Relaxed structures: SiGeO4

In SiGeO4, a fraction x of the Si atoms was replaced by Sn. Every composition used one cell of 12 atoms with 2 of these sites, and the atoms and the lattice relaxed.

SiGeO4 (I41md), relaxed in TPSS (VASP):
{"group": "I4_1md", "cell": {"a": 6.139, "c": 5.619}, "sites": [["Ge", "4a", 0, 0, 0.5001], ["O", "8b", 0, 0.3052, 0.0134], ["O", "8b", 0, 0.3088, 0.4861], ["Si", "4a", 0, 0, 0.0008]]}

SnSiGe2O8 (Imm2), relaxed in TPSS (VASP):
{"group": "Imm2", "cell": {"a": 6.306, "b": 6.408, "c": 5.896}, "sites": [["Ge", "2a", 0, 0, 0.5019], ["Ge", "2b", 0, 0.5, 0.2502], ["O", "4c", 0.2022, 0.5, 0.0152], ["O", "4c", 0.2069, 0.5, 0.4856], ["O", "4d", 0, 0.1815, 0.7646], ["O", "4d", 0, 0.185, 0.2361], ["Si", "2a", 0, 0, 0.9955], ["Sn", "2b", 0, 0.5, 0.7493]]}

SnGeO4 (I41md), relaxed in TPSS (VASP):
{"group": "I4_1md", "cell": {"a": 6.572, "c": 6.155}, "sites": [["Ge", "4a", 0, 0, 0.5021], ["O", "8b", 0, 0.3055, 0.5153], ["O", "8b", 0, 0.3097, 0.984], ["Sn", "4a", 0, 0, 0.9993]]}
